Relaxed structures: MgZnTe2

In MgZnTe2, every Mg atom was replaced by Sn, Hg or Pb. Each began in the structure of MgZnTe2, and the atoms and the lattice relaxed within its symmetry.

SnZnTe2 (P-4m2), unstable to distortion according to a learned potential, relaxed in PBEsol (VASP):
{"group": "P-4m2", "cell": {"a": 4.432, "c": 7.154}, "sites": [["Sn", "1c", 0.5, 0.5, 0.5], ["Te", "2g", 0, 0.5, 0.2036], ["Zn", "1a", 0, 0, 0]]}
